Relaxed structures: Sr2AgCuAs2

In Sr2AgCuAs2, every Sr atom was replaced by Ca or Ba. Each began in the structure of Sr2AgCuAs2, and the atoms and the lattice relaxed within its symmetry.

Sr2AgCuAs2 (P-6m2), relaxed in AM05 (VASP):
{"group": "P-6m2", "cell": {"a": 4.374, "c": 8.395}, "sites": [["Ag", "1d", "1/3", "2/3", 0.5], ["As", "1b", 0, 0, 0.5], ["As", "1c", "1/3", "2/3", 0], ["Cu", "1a", 0, 0, 0], ["Sr", "2i", "2/3", "1/3", 0.247]]}

Sr2AgCuAs2 (P-6m2), relaxed in MS1 (VASP):
{"group": "P-6m2", "cell": {"a": 4.398, "c": 8.588}, "sites": [["Ag", "1d", "1/3", "2/3", 0.5], ["As", "1b", 0, 0, 0.5], ["As", "1c", "1/3", "2/3", 0], ["Cu", "1a", 0, 0, 0], ["Sr", "2i", "2/3", "1/3", 0.247]]}

Sr2AgCuAs2 (P-6m2), relaxed in r2SCAN0 (our DFT code):
{"group": "P-6m2", "cell": {"a": 4.412, "c": 8.415}, "sites": [["Ag", "1d", "1/3", "2/3", 0.5], ["As", "1b", 0, 0, 0.5], ["As", "1c", "1/3", "2/3", 0], ["Cu", "1a", 0, 0, 0], ["Sr", "2i", "2/3", "1/3", 0.2475]]}

Ca2AgCuAs2 (P-6m2), relaxed in AM05 (VASP):
{"group": "P-6m2", "cell": {"a": 4.298, "c": 7.747}, "sites": [["Ag", "1d", "1/3", "2/3", 0.5], ["As", "1b", 0, 0, 0.5], ["As", "1c", "1/3", "2/3", 0], ["Ca", "2i", "2/3", "1/3", 0.2466], ["Cu", "1a", 0, 0, 0]]}

Ca2AgCuAs2 (P-6m2), relaxed in MS1 (VASP):
{"group": "P-6m2", "cell": {"a": 4.315, "c": 7.998}, "sites": [["Ag", "1d", "1/3", "2/3", 0.5], ["As", "1b", 0, 0, 0.5], ["As", "1c", "1/3", "2/3", 0], ["Ca", "2i", "2/3", "1/3", 0.2466], ["Cu", "1a", 0, 0, 0]]}

Ca2AgCuAs2 (P-6m2), relaxed in r2SCAN0 (our DFT code):
{"group": "P-6m2", "cell": {"a": 4.331, "c": 7.825}, "sites": [["Ag", "1d", "1/3", "2/3", 0.5], ["As", "1b", 0, 0, 0.5], ["As", "1c", "1/3", "2/3", 0], ["Ca", "2i", "2/3", "1/3", 0.2473], ["Cu", "1a", 0, 0, 0]]}

Ca2AgCuAs2 (P-6m2), relaxed in HSE06 (our DFT code):
{"group": "P-6m2", "cell": {"a": 4.35, "c": 7.853}, "sites": [["Ag", "1d", "1/3", "2/3", 0.5], ["As", "1b", 0, 0, 0.5], ["As", "1c", "1/3", "2/3", 0], ["Ca", "2i", "2/3", "1/3", 0.2471], ["Cu", "1a", 0, 0, 0]]}

Ba2AgCuAs2 (P-6m2), relaxed in PBEsol (our DFT code):
{"group": "P-6m2", "cell": {"a": 4.438, "c": 8.989}, "sites": [["Ag", "1d", "1/3", "2/3", 0.5], ["As", "1b", 0, 0, 0.5], ["As", "1c", "1/3", "2/3", 0], ["Ba", "2i", "2/3", "1/3", 0.2468], ["Cu", "1a", 0, 0, 0]]}

Ba2AgCuAs2 (P-6m2), relaxed in AM05 (VASP):
{"group": "P-6m2", "cell": {"a": 4.449, "c": 9.018}, "sites": [["Ag", "1d", "1/3", "2/3", 0.5], ["As", "1b", 0, 0, 0.5], ["As", "1c", "1/3", "2/3", 0], ["Ba", "2i", "2/3", "1/3", 0.247], ["Cu", "1a", 0, 0, 0]]}

Ba2AgCuAs2 (P-6m2), relaxed in MS1 (VASP):
{"group": "P-6m2", "cell": {"a": 4.478, "c": 9.201}, "sites": [["Ag", "1d", "1/3", "2/3", 0.5], ["As", "1b", 0, 0, 0.5], ["As", "1c", "1/3", "2/3", 0], ["Ba", "2i", "2/3", "1/3", 0.247], ["Cu", "1a", 0, 0, 0]]}

Ba2AgCuAs2 (P-6m2), relaxed in r2SCAN+SOC (our DFT code):
{"group": "P-6m2", "cell": {"a": 4.5, "c": 9.102}, "sites": [["Ag", "1d", "1/3", "2/3", 0.5], ["As", "1b", 0, 0, 0.5], ["As", "1c", "1/3", "2/3", 0], ["Ba", "2i", "2/3", "1/3", 0.2475], ["Cu", "1a", 0, 0, 0]]}

Ba2AgCuAs2 (P-6m2), relaxed in HSE06 (our DFT code):
{"group": "P-6m2", "cell": {"a": 4.522, "c": 9.067}, "sites": [["Ag", "1d", "1/3", "2/3", 0.5], ["As", "1b", 0, 0, 0.5], ["As", "1c", "1/3", "2/3", 0], ["Ba", "2i", "2/3", "1/3", 0.2474], ["Cu", "1a", 0, 0, 0]]}

Ca2AgCuAs2 (P-6m2), held on the lattice of Sr2AgCuAs2, relaxed in r2SCAN (our DFT code):
{"group": "P-6m2", "cell": {"a": 4.407, "c": 8.459}, "sites": [["Ag", "1d", "1/3", "2/3", 0.5], ["As", "1b", 0, 0, 0.5], ["As", "1c", "1/3", "2/3", 0], ["Ca", "2i", "2/3", "1/3", 0.2474], ["Cu", "1a", 0, 0, 0]]}

Ca2AgCuAs2 (P-6m2), held on the lattice of Sr2AgCuAs2, relaxed in PBEsol (our DFT code):
{"group": "P-6m2", "cell": {"a": 4.364, "c": 8.355}, "sites": [["Ag", "1d", "1/3", "2/3", 0.5], ["As", "1b", 0, 0, 0.5], ["As", "1c", "1/3", "2/3", 0], ["Ca", "2i", "2/3", "1/3", 0.2467], ["Cu", "1a", 0, 0, 0]]}

Ca2AgCuAs2 (P-6m2), held on the lattice of Sr2AgCuAs2, relaxed in AM05 (VASP):
{"group": "P-6m2", "cell": {"a": 4.377, "c": 8.383}, "sites": [["Ag", "1d", "1/3", "2/3", 0.5], ["As", "1b", 0, 0, 0.5], ["As", "1c", "1/3", "2/3", 0], ["Ca", "2i", "2/3", "1/3", 0.247], ["Cu", "1a", 0, 0, 0]]}

Ca2AgCuAs2 (P-6m2), held on the lattice of Sr2AgCuAs2, relaxed in MS1 (VASP):
{"group": "P-6m2", "cell": {"a": 4.398, "c": 8.585}, "sites": [["Ag", "1d", "1/3", "2/3", 0.5], ["As", "1b", 0, 0, 0.5], ["As", "1c", "1/3", "2/3", 0], ["Ca", "2i", "2/3", "1/3", 0.2468], ["Cu", "1a", 0, 0, 0]]}

Ca2AgCuAs2 (P-6m2), held on the lattice of Sr2AgCuAs2, relaxed in HSE06 (our DFT code):
{"group": "P-6m2", "cell": {"a": 4.43, "c": 8.446}, "sites": [["Ag", "1d", "1/3", "2/3", 0.5], ["As", "1b", 0, 0, 0.5], ["As", "1c", "1/3", "2/3", 0], ["Ca", "2i", "2/3", "1/3", 0.2474], ["Cu", "1a", 0, 0, 0]]}
